Ba4SiGe (R-3m)

Ba4SiGe was modelled from Mg4SiGe (R-3m) by replacing Mg by Ba.

The geometry is from r2SCAN (VASP, 520 eV cutoff) under symmetry constraints. Single-point runs followed with the hybrid HSE06 (VASP). Values from PBEsol (VASP) follow a separate relaxation.

Computing times, on virtual CPUs of a shared Intel Xeon server
Method | k-points | One run
r2SCAN (VASP) | 5×5×5 | 6.1 min on 2 CPUs
PBEsol (VASP) | 5×5×5 | 4.5 min on 1 CPU
LAK (VASP) | 5×5×5 | 9.6 min on 1 CPU
HLE17 (VASP) | 5×5×5 | 17 min on 1 CPU
r2SCAN0 (VASP) | 3×3×3 | 2.3 min on 16 CPUs
HSE06 (VASP) | 6×6×6 | 14 min on 16 CPUs
One run is the wall time to compute the 6-atom cell from scratch, at fixed geometry with those k-points, plus any analysis of its bands, orbitals and charges, which differs between methods. HSE06 (VASP) takes its exact exchange from every second k-point along each axis.

The thermal expansion is from quasi-harmonic theory to first order, for the perfect crystal. Against 74 measured crystals, r2SCAN's mean coefficient was typically 10% off, and one time in ten 30% or more. PBEsol's was no worse, at 9% and 21%. The phonons were computed in supercells, with k-meshes of their own.

The crystal is trigonal (R-3m). Its primitive cell in extended XYZ format, in Å:
6
Lattice="-5.6585 0 0 2.8293 -4.9004 0 2.8293 1.6335 9.2313" pbc="T T T"
Ba 0 0 3.47
Ba 0 -3.267 5.761
Ba -2.829 -1.633 1.161
Ba 2.829 -1.633 8.07
Si 2.829 -1.633 4.616
Ge 0 0 0

At 0 K, r2SCAN finds no imaginary vibration at the zone centre.

Property | r2SCAN | HSE06 | PBEsol
Band gap (eV) | 0.17 | 0.39 | 0.00
Formation energy (eV/atom) | −0.509 | n/a | −0.395
Volume per atom (Å³) | 42.66 | n/a | 40.12
Mean linear thermal expansion coefficient at 300 K (10⁻⁶/K) | 17.3 | n/a | 17.2

The r2SCAN gap is so narrow that the bands may be crossed or inverted.